Relaxed structures: YFe2Ga2C

In YFe2Ga2C, one Y atom in 4 was replaced by Zr, La or Lu. All runs used one cell of 24 atoms, in which the atoms and the lattice relaxed.

YFe2Ga2C (P4/mmm), relaxed in PBEsol (VASP):
{"group": "P4/mmm", "cell": {"a": 3.813, "c": 5.455}, "sites": [["C", "1b", 0, 0, 0.5], ["Fe", "2e", 0, 0.5, 0.5], ["Ga", "2h", 0.5, 0.5, 0.2261], ["Y", "1a", 0, 0, 0]]}

Zr substituting for Y in YFe2Ga2C (P4/mmm), 1 in 4, relaxed in r2SCAN (VASP):
{"group": "I4/mmm", "cell": {"a": 7.642, "c": 10.891}, "sites": [["C", "4d", 0, 0.5, 0.25], ["C", "4e", 0, 0, 0.2485], ["Fe", "16n", 0, 0.2496, 0.2517], ["Ga", "16m", 0.246, 0.246, 0.1129], ["Y", "2b", 0, 0, 0.5], ["Y", "4c", 0, 0.5, 0], ["Zr", "2a", 0, 0, 0]]}

Zr substituting for Y in YFe2Ga2C (P4/mmm), 1 in 4, relaxed in PBEsol (VASP):
{"group": "I4/mmm", "cell": {"a": 7.606, "c": 10.808}, "sites": [["C", "4d", 0, 0.5, 0.25], ["C", "4e", 0, 0, 0.2475], ["Fe", "16n", 0, 0.2496, 0.2508], ["Ga", "16m", 0.2467, 0.2467, 0.1122], ["Y", "2b", 0, 0, 0.5], ["Y", "4c", 0, 0.5, 0], ["Zr", "2a", 0, 0, 0]]}

La substituting for Y in YFe2Ga2C (P4/mmm), 1 in 4, relaxed in r2SCAN (VASP):
{"group": "I4/mmm", "cell": {"a": 7.695, "c": 11.118}, "sites": [["C", "4d", 0, 0.5, 0.25], ["C", "4e", 0, 0, 0.2513], ["Fe", "16n", 0, 0.2505, 0.249], ["Ga", "16m", 0.2464, 0.2464, 0.3847], ["La", "2a", 0, 0, 0], ["Y", "2b", 0, 0, 0.5], ["Y", "4c", 0, 0.5, 0]]}

La substituting for Y in YFe2Ga2C (P4/mmm), 1 in 4, relaxed in PBEsol (VASP):
{"group": "I4/mmm", "cell": {"a": 7.655, "c": 11.017}, "sites": [["C", "4d", 0, 0.5, 0.25], ["C", "4e", 0, 0, 0.2515], ["Fe", "16n", 0, 0.2504, 0.2491], ["Ga", "16m", 0.2466, 0.2466, 0.3858], ["La", "2a", 0, 0, 0], ["Y", "2b", 0, 0, 0.5], ["Y", "4c", 0, 0.5, 0]]}

Lu substituting for Y in YFe2Ga2C (P4/mmm), 1 in 4, relaxed in r2SCAN (VASP):
{"group": "I4/mmm", "cell": {"a": 7.653, "c": 10.963}, "sites": [["C", "4d", 0, 0.5, 0.25], ["C", "4e", 0, 0, 0.2494], ["Fe", "16n", 0, 0.2499, 0.2504], ["Ga", "16m", 0.2486, 0.2486, 0.1135], ["Lu", "2a", 0, 0, 0], ["Y", "2b", 0, 0, 0.5], ["Y", "4c", 0, 0.5, 0]]}

Lu substituting for Y in YFe2Ga2C (P4/mmm), 1 in 4, relaxed in PBEsol (VASP):
{"group": "I4/mmm", "cell": {"a": 7.614, "c": 10.883}, "sites": [["C", "4d", 0, 0.5, 0.25], ["C", "4e", 0, 0, 0.2495], ["Fe", "16n", 0, 0.2499, 0.2504], ["Ga", "16m", 0.2486, 0.2486, 0.1127], ["Lu", "2a", 0, 0, 0], ["Y", "2b", 0, 0, 0.5], ["Y", "4c", 0, 0.5, 0]]}
